Relaxed structures: Ag5Cu3

In Ag5Cu3, one Cu atom in 12 (site 1 of 3) was replaced by Fe, Zn or Cd. All runs used one cell of 32 atoms, in which the atoms and the lattice relaxed.

Ag5Cu3 (P4mm), relaxed in r2SCAN:
{"group": "P4mm", "cell": {"a": 2.881, "c": 14.569}, "sites": [["Ag", "1a", 0, 0, 0.2612], ["Ag", "1a", 0, 0, 0.7841], ["Ag", "1b", 0.5, 0.5, 0.1192], ["Ag", "1b", 0.5, 0.5, 0.4033], ["Ag", "1b", 0.5, 0.5, 0.6417], ["Cu", "1a", 0, 0, 0.5224], ["Cu", "1a", 0, 0, 0.9989], ["Cu", "1b", 0.5, 0.5, 0.9044]]}

Ag5Cu3 (P4mm), relaxed in PBEsol:
{"group": "P4mm", "cell": {"a": 2.849, "c": 14.477}, "sites": [["Ag", "1a", 0, 0, 0.2615], ["Ag", "1a", 0, 0, 0.7831], ["Ag", "1b", 0.5, 0.5, 0.1205], ["Ag", "1b", 0.5, 0.5, 0.4025], ["Ag", "1b", 0.5, 0.5, 0.6417], ["Cu", "1a", 0, 0, 0.0001], ["Cu", "1a", 0, 0, 0.5221], ["Cu", "1b", 0.5, 0.5, 0.9036]]}

Fe substituting for Cu (site 1 of 3) in Ag5Cu3 (P4mm), 1 in 12, spin-polarized, relaxed in r2SCAN:
{"group": "I4mm", "cell": {"a": 5.74, "c": 29.468}, "sites": [["Ag", "2a", 0, 0, 0.108], ["Ag", "2a", 0, 0, 0.3687], ["Ag", "2a", 0, 0, 0.6092], ["Ag", "2a", 0, 0, 0.8692], ["Ag", "4b", 0, 0.5, 0.1085], ["Ag", "4b", 0, 0.5, 0.3689], ["Ag", "8c", 0.249, 0.249, 0.4397], ["Ag", "8c", 0.2496, 0.2496, 0.1795], ["Ag", "8c", 0.2497, 0.2497, 0.7982], ["Cu", "2a", 0, 0, 0.2389], ["Cu", "2a", 0, 0, 0.5002], ["Cu", "2a", 0, 0, 0.7388], ["Cu", "4b", 0, 0.5, 0.0003], ["Cu", "4b", 0, 0.5, 0.2388], ["Cu", "8c", 0.2471, 0.2471, 0.5483], ["Fe", "2a", 0, 0, 0.0006]]}

Fe substituting for Cu (site 1 of 3) in Ag5Cu3 (P4mm), 1 in 12, spin-polarized, relaxed in PBEsol:
{"group": "I4mm", "cell": {"a": 5.691, "c": 29.089}, "sites": [["Ag", "2a", 0, 0, 0.1079], ["Ag", "2a", 0, 0, 0.3689], ["Ag", "2a", 0, 0, 0.6093], ["Ag", "2a", 0, 0, 0.8692], ["Ag", "4b", 0, 0.5, 0.1086], ["Ag", "4b", 0, 0.5, 0.3691], ["Ag", "8c", 0.2495, 0.2495, 0.1793], ["Ag", "8c", 0.2497, 0.2497, 0.4395], ["Ag", "8c", 0.2498, 0.2498, 0.7987], ["Cu", "2a", 0, 0, 0.2391], ["Cu", "2a", 0, 0, 0.4995], ["Cu", "2a", 0, 0, 0.7389], ["Cu", "4b", 0, 0.5, 0.239], ["Cu", "4b", 0, 0.5, 0.4998], ["Cu", "8c", 0.2473, 0.2473, 0.5483], ["Fe", "2a", 0, 0, 0.0009]]}

Zn substituting for Cu (site 1 of 3) in Ag5Cu3 (P4mm), 1 in 12, relaxed in r2SCAN:
{"group": "I4mm", "cell": {"a": 5.756, "c": 29.316}, "sites": [["Ag", "2a", 0, 0, 0.1078], ["Ag", "2a", 0, 0, 0.3688], ["Ag", "2a", 0, 0, 0.6096], ["Ag", "2a", 0, 0, 0.8689], ["Ag", "4b", 0, 0.5, 0.1084], ["Ag", "4b", 0, 0.5, 0.369], ["Ag", "8c", 0.2494, 0.2494, 0.1794], ["Ag", "8c", 0.2497, 0.2497, 0.4397], ["Ag", "8c", 0.2499, 0.2499, 0.7981], ["Cu", "2a", 0, 0, 0.2389], ["Cu", "2a", 0, 0, 0.4995], ["Cu", "2a", 0, 0, 0.7387], ["Cu", "4b", 0, 0.5, 0.0006], ["Cu", "4b", 0, 0.5, 0.2388], ["Cu", "8c", 0.245, 0.245, 0.5485], ["Zn", "2a", 0, 0, 0.0011]]}

Zn substituting for Cu (site 1 of 3) in Ag5Cu3 (P4mm), 1 in 12, relaxed in PBEsol:
{"group": "I4mm", "cell": {"a": 5.701, "c": 29.031}, "sites": [["Ag", "2a", 0, 0, 0.1083], ["Ag", "2a", 0, 0, 0.3686], ["Ag", "2a", 0, 0, 0.6099], ["Ag", "2a", 0, 0, 0.8688], ["Ag", "4b", 0, 0.5, 0.1089], ["Ag", "4b", 0, 0.5, 0.3688], ["Ag", "8c", 0.2495, 0.2495, 0.1794], ["Ag", "8c", 0.2496, 0.2496, 0.4391], ["Ag", "8c", 0.2499, 0.2499, 0.7985], ["Cu", "2a", 0, 0, 0.239], ["Cu", "2a", 0, 0, 0.499], ["Cu", "2a", 0, 0, 0.7388], ["Cu", "4b", 0, 0.5, 0], ["Cu", "4b", 0, 0.5, 0.239], ["Cu", "8c", 0.2455, 0.2455, 0.5489], ["Zn", "2a", 0, 0, 0.0003]]}

Cd substituting for Cu (site 1 of 3) in Ag5Cu3 (P4mm), 1 in 12, relaxed in r2SCAN:
{"group": "I4mm", "cell": {"a": 5.783, "c": 29.459}, "sites": [["Ag", "2a", 0, 0, 0.1065], ["Ag", "2a", 0, 0, 0.3668], ["Ag", "2a", 0, 0, 0.6149], ["Ag", "2a", 0, 0, 0.8679], ["Ag", "4b", 0, 0.5, 0.1095], ["Ag", "4b", 0, 0.5, 0.3674], ["Ag", "8c", 0.2469, 0.2469, 0.1804], ["Ag", "8c", 0.2475, 0.2475, 0.4373], ["Ag", "8c", 0.2491, 0.2491, 0.7974], ["Cd", "2a", 0, 0, 0.0029], ["Cu", "2a", 0, 0, 0.2396], ["Cu", "2a", 0, 0, 0.4962], ["Cu", "2a", 0, 0, 0.7382], ["Cu", "4b", 0, 0.5, 0.001], ["Cu", "4b", 0, 0.5, 0.2389], ["Cu", "8c", 0.2276, 0.2276, 0.5506]]}

Cd substituting for Cu (site 1 of 3) in Ag5Cu3 (P4mm), 1 in 12, relaxed in PBEsol:
{"group": "I4mm", "cell": {"a": 5.722, "c": 29.22}, "sites": [["Ag", "2a", 0, 0, 0.107], ["Ag", "2a", 0, 0, 0.3667], ["Ag", "2a", 0, 0, 0.6149], ["Ag", "2a", 0, 0, 0.8678], ["Ag", "4b", 0, 0.5, 0.1101], ["Ag", "4b", 0, 0.5, 0.3673], ["Ag", "8c", 0.247, 0.247, 0.1803], ["Ag", "8c", 0.2476, 0.2476, 0.4368], ["Ag", "8c", 0.2492, 0.2492, 0.7978], ["Cd", "2a", 0, 0, 0.0023], ["Cu", "2a", 0, 0, 0.2398], ["Cu", "2a", 0, 0, 0.4961], ["Cu", "2a", 0, 0, 0.7383], ["Cu", "4b", 0, 0.5, 0.0002], ["Cu", "4b", 0, 0.5, 0.2391], ["Cu", "8c", 0.2292, 0.2292, 0.551]]}
